Relaxed structures: Co3PdNi2

Films of Co3PdNi2 with (101) faces were cut to different thicknesses. Each has the bulk's composition, and bare surfaces. Indices refer to the conventional cell of the ordered crystal (P4/mmm). The in-plane lattice was held at the bulk's, and all atoms relaxed.

Co3PdNi2 (P4/mmm), spin-polarized, relaxed in PBEsol:
{"group": "P4/mmm", "cell": {"a": 2.507, "c": 10.696}, "sites": [["Co", "1a", 0, 0, 0], ["Co", "2g", 0, 0, 0.3191], ["Ni", "2h", 0.5, 0.5, 0.1598], ["Pd", "1d", 0.5, 0.5, 0.5]]}

The (101) surface of Co3PdNi2 (P4/mmm), 4.9 Å film, spin-polarized, relaxed in PBEsol:
12
Lattice="10.9864 0 0 0 2.5068 0 0 0 17.1012" pbc="T T F"
Co 6.876 0 6.597
Pd 4.573 1.253 6.642
Ni 1.836 1.253 7.264
Co 10.738 0 7.554
Ni 8.624 1.253 7.695
Co 5.888 0 8.544
Co 3.383 0 8.558
Ni 0.647 1.253 9.407
Co 9.519 0 9.547
Ni 7.434 1.253 9.837
Co 2.395 0 10.504
Pd 4.697 1.253 10.459

The (101) surface of Co3PdNi2 (P4/mmm), 7.3 Å film, spin-polarized, relaxed in PBEsol:
18
Lattice="10.9864 0 0 0 2.5068 0 0 0 19.5419" pbc="T T F"
Co 7.063 0 6.691
Ni 1.348 1.253 6.722
Pd 4.906 1.253 7.16
Co 10.428 0 7.472
Co 2.783 0 8.131
Ni 8.469 1.253 8.152
Co 6.447 0 8.906
Ni 0.864 1.253 9.023
Co 9.842 0 9.771
Pd 4.349 1.253 9.771
Ni 7.834 1.253 10.519
Co 2.252 0 10.636
Co 5.916 0 11.411
Ni 0.23 1.253 11.39
Co 9.256 0 12.07
Pd 3.792 1.253 12.382
Ni 7.35 1.253 12.82
Co 1.635 0 12.851

The (101) surface of Co3PdNi2 (P4/mmm), 9.8 Å film, spin-polarized, relaxed in PBEsol:
24
Lattice="10.9864 0 0 0 2.5068 0 0 0 21.9826" pbc="T T F"
Co 7.091 0 6.714
Ni 1.32 1.253 6.713
Pd 4.921 1.253 7.149
Co 10.405 0 7.475
Co 2.763 0 8.121
Ni 8.475 1.253 8.199
Co 6.471 0 8.918
Ni 0.809 1.253 9.022
Pd 4.353 1.253 9.732
Co 9.832 0 9.82
Co 2.226 0 10.55
Ni 7.833 1.253 10.582
Co 5.9 0 11.432
Ni 0.293 1.253 11.401
Co 9.28 0 12.163
Pd 3.773 1.253 12.25
Ni 7.318 1.253 12.961
Co 1.656 0 13.064
Ni 10.637 1.253 13.784
Co 5.363 0 13.861
Co 8.708 0 14.508
Pd 3.205 1.253 14.833
Co 1.035 0 15.268
Ni 6.806 1.253 15.27
